Relaxed structures: NaNO3

Biaxial strain was applied to NaNO3 in the (0001) plane. Positive strain is tensile. The atoms and the rest of the lattice relaxed, so that the only stress is the imposed one.

NaNO3 (R-3c), relaxed in PBE (Quantum ESPRESSO):
{"group": "R-3c", "cell": {"a": 5.167, "c": 17.138}, "sites": [["N", "6a", 0, 0, 0.25], ["Na", "6b", 0, 0, 0], ["O", "18e", 0, 0.2447, 0.75]]}

NaNO3 (R-3c), -0.75% biaxial strain in the (0001) plane, relaxed in PBE (Quantum ESPRESSO):
{"group": "R-3c", "cell": {"a": 5.129, "c": 17.278}, "sites": [["N", "6a", 0, 0, 0.25], ["Na", "6b", 0, 0, 0], ["O", "18e", 0, 0.2464, 0.25]]}

NaNO3 (R-3c), +0.75% biaxial strain in the (0001) plane, relaxed in PBE (Quantum ESPRESSO):
{"group": "R-3c", "cell": {"a": 5.206, "c": 17.002}, "sites": [["N", "6a", 0, 0, 0.25], ["Na", "6b", 0, 0, 0], ["O", "18e", 0, 0.2429, 0.25]]}

NaNO3 (R-3c), +1.5% biaxial strain in the (0001) plane, relaxed in PBE (Quantum ESPRESSO):
{"group": "R-3c", "cell": {"a": 5.245, "c": 16.875}, "sites": [["N", "6a", 0, 0, 0.25], ["Na", "6b", 0, 0, 0], ["O", "18e", 0, 0.2412, 0.75]]}

NaNO3 (R-3c), +1.5% biaxial strain in the (0001) plane, other dimensions held, relaxed in PBE (Quantum ESPRESSO):
{"group": "R-3c", "cell": {"a": 5.245, "c": 17.138}, "sites": [["N", "6a", 0, 0, 0.25], ["Na", "6b", 0, 0, 0], ["O", "18e", 0, 0.2412, 0.75]]}
